Crystal record: In2Al7 (P-31m)

In2Al7 was modelled from In2Sn7 (P-31m) by replacing Sn by Al.

r2SCAN: meta-GGA DFT (VASP), gave the structure
SevenNet-0: machine-learned potential, relaxed for itself

Computing times, on virtual CPUs of a shared Intel Xeon server
Method | k-points | One run
r2SCAN (VASP) | 7×7×4 | 2.8 min on 1 CPU
SevenNet-0 | n/a | under 1 s on 1 CPU
One run is the wall time to compute the 9-atom cell from scratch, at fixed geometry with those k-points, plus any analysis of its bands, orbitals and charges, which differs between methods.

The density of states is a broadened average over interpolated bands, and can be 20% or more from the value at the Fermi level itself.

The crystal is trigonal (P-31m). Its primitive cell in extended XYZ format, in Å:
9
Lattice="-2.5537 -4.4232 0 5.1074 0 0 0 0 7.2469" pbc="T T T"
In 2.554 -1.474 0
In 0 -2.949 0
Al 0 0 0
Al -0.836 -1.448 2.506
Al -1.718 -2.976 4.741
Al 1.671 0 2.506
Al 3.436 0 4.741
Al 1.718 -2.976 2.506
Al 0.836 -1.448 4.741

Property | Method and value
Formation energy (eV/atom) | r2SCAN gives 0.149, SevenNet-0 gives 0.128
Volume per atom (Å³) | r2SCAN gives 18.19, SevenNet-0 gives 19.04
Bulk modulus (GPa) | SevenNet-0 gives 53
Density of states at E_F (states/eV per atom) | r2SCAN gives 0.35

It has no band gap in r2SCAN, and the states at the Fermi level are mainly Al p, Al s and In p. r2SCAN-L in the program VASP has no result, as it failed a test of convergence.

At 0 K, SevenNet-0 finds it unstable, with imaginary vibration at the zone centre (down to 65i cm⁻¹). In r2SCAN it is unstable against its elements.